Relaxed structures: TiAg2Au

In TiAg2Au, every Ti atom was replaced by Zr, Nb or Hf. Each began in the structure of TiAg2Au, and the atoms and the lattice relaxed within its symmetry.

TiAg2Au (I4/mmm), spin-polarized, relaxed in r2SCAN (our DFT code) (doubtful):
{"group": "I4/mmm", "cell": {"a": 3.98, "c": 8.66}, "sites": [["Ag", "4d", 0, 0.5, 0.25], ["Au", "2b", 0, 0, 0.5], ["Ti", "2a", 0, 0, 0]]}

TiAg2Au (I4/mmm), spin-polarized, relaxed in HSEsol (our DFT code):
{"group": "I4/mmm", "cell": {"a": 4.02, "c": 8.191}, "sites": [["Ag", "4d", 0, 0.5, 0.25], ["Au", "2b", 0, 0, 0.5], ["Ti", "2a", 0, 0, 0]]}

TiAg2Au (I4/mmm), spin-polarized, relaxed in WC (SIESTA):
{"group": "I4/mmm", "cell": {"a": 4.058, "c": 8.04}, "sites": [["Ag", "4d", 0, 0.5, 0.25], ["Au", "2b", 0, 0, 0.5], ["Ti", "2a", 0, 0, 0]]}

ZrAg2Au (I4/mmm), relaxed in r2SCAN (our DFT code):
{"group": "I4/mmm", "cell": {"a": 4.231, "c": 8.144}, "sites": [["Ag", "4d", 0, 0.5, 0.25], ["Au", "2b", 0, 0, 0.5], ["Zr", "2a", 0, 0, 0]]}

NbAg2Au (I4/mmm), relaxed in r2SCAN (our DFT code):
{"group": "I4/mmm", "cell": {"a": 4.245, "c": 7.642}, "sites": [["Ag", "4d", 0, 0.5, 0.25], ["Au", "2b", 0, 0, 0.5], ["Nb", "2a", 0, 0, 0]]}

NbAg2Au (I4/mmm), relaxed in HSE06 (our DFT code):
{"group": "I4/mmm", "cell": {"a": 4.272, "c": 7.534}, "sites": [["Ag", "4d", 0, 0.5, 0.25], ["Au", "2b", 0, 0, 0.5], ["Nb", "2a", 0, 0, 0]]}

HfAg2Au (I4/mmm), relaxed in r2SCAN (our DFT code):
{"group": "I4/mmm", "cell": {"a": 4.163, "c": 8.282}, "sites": [["Ag", "4d", 0, 0.5, 0.25], ["Au", "2b", 0, 0, 0.5], ["Hf", "2a", 0, 0, 0]]}

HfAg2Au (I4/mmm), relaxed in HSEsol (our DFT code):
{"group": "I4/mmm", "cell": {"a": 4.138, "c": 8.18}, "sites": [["Ag", "4d", 0, 0.5, 0.25], ["Au", "2b", 0, 0, 0.5], ["Hf", "2a", 0, 0, 0]]}

HfAg2Au (I4/mmm), relaxed in WC (SIESTA):
{"group": "I4/mmm", "cell": {"a": 4.166, "c": 8.068}, "sites": [["Ag", "4d", 0, 0.5, 0.25], ["Au", "2b", 0, 0, 0.5], ["Hf", "2a", 0, 0, 0]]}

HfAg2Au (I4/mmm), held on the lattice of TiAg2Au, relaxed in PBEsol (our DFT code):
{"group": "I4/mmm", "cell": {"a": 4.053, "c": 7.986}, "sites": [["Ag", "4d", 0, 0.5, 0.25], ["Au", "2b", 0, 0, 0.5], ["Hf", "2a", 0, 0, 0]]}

HfAg2Au (I4/mmm), held on the lattice of TiAg2Au, relaxed in r2SCAN (our DFT code) (doubtful: it relaxed to a cell whose proportions differ from the given one's by over 8%):
{"group": "I4/mmm", "cell": {"a": 3.98, "c": 8.661}, "sites": [["Ag", "4d", 0, 0.5, 0.25], ["Au", "2b", 0, 0, 0.5], ["Hf", "2a", 0, 0, 0]]}

HfAg2Au (I4/mmm), held on the lattice of TiAg2Au, relaxed in HSE06 (our DFT code) (doubtful: it relaxed to a cell whose proportions differ from the given one's by over 8%):
{"group": "I4/mmm", "cell": {"a": 3.969, "c": 8.968}, "sites": [["Ag", "4d", 0, 0.5, 0.25], ["Au", "2b", 0, 0, 0.5], ["Hf", "2a", 0, 0, 0]]}
